Relaxed structures: InN

One point defect at a time was put into InN: In vacancy; N vacancy. The perfect cell has 36 atoms. Its lattice was held, and the atoms relaxed.

A neutral In vacancy in InN (P63mc), 36-atom cell, spin-polarized, relaxed in r2SCAN (VASP):
{"group": "R3m", "cell": {"a": 10.653, "c": 17.185}, "sites": [["In", "3a", 0, 0, 0.3833], ["In", "3a", 0, 0, 0.7159], ["In", "9b", 0.2198, 0.4396, 0.883], ["In", "9b", 0.22, 0.11, 0.8831], ["In", "9b", 0.222, 0.111, 0.5514], ["In", "18c", 0.0028, 0.3351, 0.0514], ["N", "3a", 0, 0, 0.1926], ["N", "3a", 0, 0, 0.5103], ["N", "3a", 0, 0, 0.8421], ["N", "9b", 0.2112, 0.4225, 0.673], ["N", "9b", 0.2217, 0.1109, 0.3433], ["N", "9b", 0.2218, 0.4436, 0.3442], ["N", "18c", 0.0004, 0.3326, 0.5103]]}

A neutral N vacancy in InN (P63mc), 36-atom cell, relaxed in r2SCAN (VASP):
{"group": "R3m", "cell": {"a": 10.653, "c": 17.185}, "sites": [["In", "3a", 0, 0, 0.0534], ["In", "3a", 0, 0, 0.3851], ["In", "3a", 0, 0, 0.7174], ["In", "9b", 0.2175, 0.1087, 0.2162], ["In", "9b", 0.2212, 0.1106, 0.8843], ["In", "9b", 0.2222, 0.1111, 0.5511], ["In", "18c", 0.0002, 0.333, 0.3836], ["N", "3a", 0, 0, 0.511], ["N", "3a", 0, 0, 0.8437], ["N", "9b", 0.2208, 0.1104, 0.0113], ["N", "9b", 0.2208, 0.1104, 0.3424], ["N", "9b", 0.2221, 0.1111, 0.6773], ["N", "18c", 0.0013, 0.3345, 0.8437]]}
